Relaxed structures: BaSr5Si2O10

Biaxial strain was applied to BaSr5Si2O10 in the (001) plane. Positive strain is tensile. Indices refer to the conventional cell of the ordered crystal (Fmm2). The atoms and the rest of the lattice relaxed, so that the only stress is the imposed one.

BaSr5Si2O10 (Fmm2), -1.2% biaxial strain in the (001) plane, relaxed in r2SCAN:
{"group": "Fmm2", "cell": {"a": 9.707, "b": 10.721, "c": 10.065}, "sites": [["Ba", "4a", 0, 0, 0.3214], ["O", "8c", 0, 0.146, 0.115], ["O", "8c", 0, 0.178, 0.8574], ["O", "8d", 0.2442, 0, 0.7546], ["O", "16e", 0.1341, 0.1575, 0.5151], ["Si", "8c", 0, 0.248, 0.4996], ["Sr", "4a", 0, 0, 0.6857], ["Sr", "8b", 0.25, 0.25, 0.2397], ["Sr", "8d", 0.1834, 0, 0.9999]]}

BaSr5Si2O10 (Fmm2), -1.2% biaxial strain in the (001) plane, relaxed in PBEsol:
{"group": "Fmm2", "cell": {"a": 9.64, "b": 10.68, "c": 9.988}, "sites": [["Ba", "4a", 0, 0, 0.3218], ["O", "8c", 0, 0.145, 0.1161], ["O", "8c", 0, 0.1775, 0.8556], ["O", "8d", 0.2445, 0, 0.7549], ["O", "16e", 0.1355, 0.1567, 0.5155], ["Si", "8c", 0, 0.248, 0.4995], ["Sr", "4a", 0, 0, 0.6854], ["Sr", "8b", 0.25, 0.25, 0.2395], ["Sr", "8d", 0.183, 0, 0.9998]]}

BaSr5Si2O10 (Fmm2), -2.4% biaxial strain in the (001) plane, relaxed in r2SCAN:
{"group": "Fmm2", "cell": {"a": 9.589, "b": 10.591, "c": 10.186}, "sites": [["Ba", "4a", 0, 0, 0.6791], ["O", "8c", 0, 0.1469, 0.8846], ["O", "8c", 0, 0.1781, 0.1402], ["O", "8d", 0.2439, 0, 0.2449], ["O", "16e", 0.1354, 0.1559, 0.484], ["Si", "8c", 0, 0.247, 0.4998], ["Sr", "4a", 0, 0, 0.3154], ["Sr", "8b", 0.25, 0.25, 0.2626], ["Sr", "8d", 0.1813, 0, 0.0027]]}

BaSr5Si2O10 (Fmm2), -2.4% biaxial strain in the (001) plane, relaxed in PBEsol:
{"group": "Fmm2", "cell": {"a": 9.523, "b": 10.55, "c": 10.111}, "sites": [["Ba", "4a", 0, 0, 0.3214], ["O", "8c", 0, 0.1459, 0.1165], ["O", "8c", 0, 0.1776, 0.858], ["O", "8d", 0.2442, 0, 0.7554], ["O", "16e", 0.1368, 0.155, 0.5166], ["Si", "8c", 0, 0.247, 0.5001], ["Sr", "4a", 0, 0, 0.6842], ["Sr", "8b", 0.25, 0.25, 0.237], ["Sr", "8d", 0.1809, 0, 0.9971]]}

BaSr5Si2O10 (Fmm2), -3.6% biaxial strain in the (001) plane, relaxed in r2SCAN:
{"group": "Fmm2", "cell": {"a": 9.471, "b": 10.46, "c": 10.329}, "sites": [["Ba", "4a", 0, 0, 0.6797], ["O", "8c", 0, 0.1474, 0.885], ["O", "8c", 0, 0.1797, 0.1382], ["O", "8d", 0.2432, 0, 0.2435], ["O", "16e", 0.1367, 0.1541, 0.4823], ["Si", "8c", 0, 0.2457, 0.4991], ["Sr", "4a", 0, 0, 0.3165], ["Sr", "8b", 0.25, 0.25, 0.2656], ["Sr", "8d", 0.1791, 0, 0.0059]]}

BaSr5Si2O10 (Fmm2), -3.6% biaxial strain in the (001) plane, relaxed in PBEsol:
{"group": "Fmm2", "cell": {"a": 9.406, "b": 10.42, "c": 10.258}, "sites": [["Ba", "4a", 0, 0, 0.3207], ["O", "8c", 0, 0.1463, 0.1161], ["O", "8c", 0, 0.1793, 0.86], ["O", "8d", 0.2434, 0, 0.757], ["O", "16e", 0.138, 0.1532, 0.5183], ["Si", "8c", 0, 0.2457, 0.5008], ["Sr", "4a", 0, 0, 0.6831], ["Sr", "8b", 0.25, 0.25, 0.234], ["Sr", "8d", 0.1786, 0, 0.9936]]}

BaSr5Si2O10 (Fmm2), -3.6% biaxial strain in the (001) plane, other dimensions held, relaxed in r2SCAN:
{"group": "Fmm2", "cell": {"a": 9.471, "b": 10.46, "c": 9.956}, "sites": [["Ba", "4a", 0, 0, 0.6762], ["O", "8c", 0, 0.1492, 0.8788], ["O", "8c", 0, 0.1711, 0.1399], ["O", "8d", 0.2441, 0, 0.2475], ["O", "16e", 0.1373, 0.1571, 0.4881], ["Si", "8c", 0, 0.2484, 0.5], ["Sr", "4a", 0, 0, 0.3184], ["Sr", "8b", 0.25, 0.25, 0.2581], ["Sr", "8d", 0.1788, 0, 0.0022]]}

BaSr5Si2O10 (Fmm2), -3.6% biaxial strain in the (001) plane, other dimensions held, relaxed in PBEsol:
{"group": "Fmm2", "cell": {"a": 9.406, "b": 10.42, "c": 9.881}, "sites": [["Ba", "4a", 0, 0, 0.3246], ["O", "8c", 0, 0.1484, 0.1226], ["O", "8c", 0, 0.1702, 0.8586], ["O", "8d", 0.2444, 0, 0.7526], ["O", "16e", 0.1388, 0.1563, 0.5121], ["Si", "8c", 0, 0.2484, 0.4998], ["Sr", "4a", 0, 0, 0.6811], ["Sr", "8b", 0.25, 0.25, 0.2417], ["Sr", "8d", 0.1782, 0, 0.9976]]}
